Crystal record: Rb3KMgP2 (R3m)

Rb3KMgP2 was modelled from K4ZnP2 (R-3m) by replacing 75% of the K by Rb in an ordered pattern, then replacing Zn by Mg.

VASP relaxed the cell in r2SCAN, with PBE PAW potentials (Mg, P, K_sv, Rb_sv), a 450 eV cutoff, Gaussian smearing of 0.02 eV. That geometry also served for the hybrid HSE06@PBE (GPAW). A copy was also relaxed with PBEsol (GPAW) and the machine-learned potential PET-OMAD-S.

Computing times, on virtual CPUs of a shared Intel Xeon server
Method | k-points | One run
r2SCAN (VASP) | 5×5×5 | not given
PBEsol (GPAW) | 5×5×5 | 6.6 min on 2 CPUs
revTPSS (VASP) | 5×5×5 | not given
HSE06@PBE (GPAW) | 3×3×3 | 4.7 min on 2 CPUs
PET-OMAD-S | n/a | under 1 s on 1 CPU
One run is the wall time to compute the 7-atom cell from scratch, at fixed geometry with those k-points, plus any analysis of its bands, orbitals and charges, which differs between methods.

The formation energy's elemental references include orthorhombic P.

Property | r2SCAN | HSE06@PBE | PBEsol | PET-OMAD-S
Band gap (eV) | 0.77 | 1.06 | 0.45 | n/a
Formation energy (eV/atom) | −0.437 | n/a | −0.304 | −0.297
Volume per atom (Å³) | 40.08 | n/a | 38.73 | 38.82
Bulk modulus (GPa) | n/a | n/a | n/a | 15
Harmonic-mean electron mass (m_e) | 0.249 | n/a | 0.212 | n/a
Harmonic-mean hole mass (m_e) | 2.81 | n/a | 2.73 | n/a

In r2SCAN the gap is indirect; the valence edge is mainly P p; the conduction edge is mainly P s and Rb s.

At 0 K, PET-OMAD-S finds no imaginary vibration in a supercell of 28 atoms.

The crystal is trigonal (R3m). Its primitive cell in extended XYZ format, in Å:
7
Lattice="2.9865 5.1727 0 -2.9865 5.1727 0 0 -3.4485 9.0797" pbc="T T T"
P 0 0 2.365
P 0 6.897 6.687
Rb 0 0 5.709
Rb 0 3.448 1.74
Rb 0 3.448 7.358
K 0 6.897 3.398
Mg 0 6.897 9.063